Computed properties of SrO3 (P-421m)

This crystal was modelled from SrS3 (P-421m) by replacing S by O.

How was it computed?
Structure relaxed by HSE06 in the program VASP. Relaxed separately: r2SCAN (VASP), the machine-learned potential MACE-MPA-0 and the hybrid B1WC (VASP).

Computing times, on virtual CPUs of a shared AMD EPYC server
Method | k-points | One run
HSE06 (VASP) | 3×3×5 | 5.5 min on 6 CPUs
r2SCAN (VASP) | 5×5×8 | 2 min on 1 CPU
B1WC (VASP) | 3×3×5 | 2.7 min on 16 CPUs
MACE-MPA-0 | n/a | under 1 s on 1 CPU
One run is the wall time to compute the 8-atom cell from scratch, at fixed geometry with those k-points, plus any analysis of its bands, orbitals and charges, which differs between methods. Semilocal runs correct the energies, forces and stresses of HSE06 (VASP) and B1WC (VASP) for a coarse k-mesh, and a single run's time leaves them out.

B1WC is a global hybrid on the Wu-Cohen GGA, made for ferroelectric oxides. The HSE06 k-mesh is coarse, which can put its gap about 0.05 eV off.

Where are the atoms?
The crystal is tetragonal (P-421m). Its primitive cell in extended XYZ format, in Å:
8
Lattice="5.3945 0 0 0 5.3945 0 0 0 3.4508" pbc="T T T"
O 2.697 0 0.822
O 0 2.697 2.629
O 1.841 0.857 1.592
O 0.857 3.554 1.859
O 3.554 4.538 1.592
O 4.538 1.841 1.859
Sr 0 0 0
Sr 2.697 2.697 0

What is known of its stability?
At 0 K, PBEsol in the program VASP finds no imaginary vibration at the zone centre, though MACE-MPA-0 finds it unstable against strain.

What does the calculation predict?
Property | Method and value
Band gap (eV) | HSE06 gives 4.70, r2SCAN gives 2.90, B1WC gives 4.30
Formation energy (eV/atom) | HSE06 gives −1.336, r2SCAN gives −1.507, MACE-MPA-0 gives −1.454
Volume per atom (Å³) | HSE06 gives 12.55, r2SCAN gives 12.46, MACE-MPA-0 gives 13.38, B1WC gives 12.07
Bulk modulus (GPa) | HSE06 gives 73, r2SCAN gives 83
Harmonic-mean electron mass (m_e) | r2SCAN gives 1.118
Harmonic-mean hole mass (m_e) | r2SCAN gives 2.00
Shear modulus (GPa) | HSE06 gives 40, r2SCAN gives 47
Debye temperature from elasticity (K) | HSE06 gives 425, r2SCAN gives 459
Highest TO phonon at Γ (cm⁻¹) | MACE-MPA-0 gives 807

In HSE06 the gap is indirect; the valence edge is mainly O p.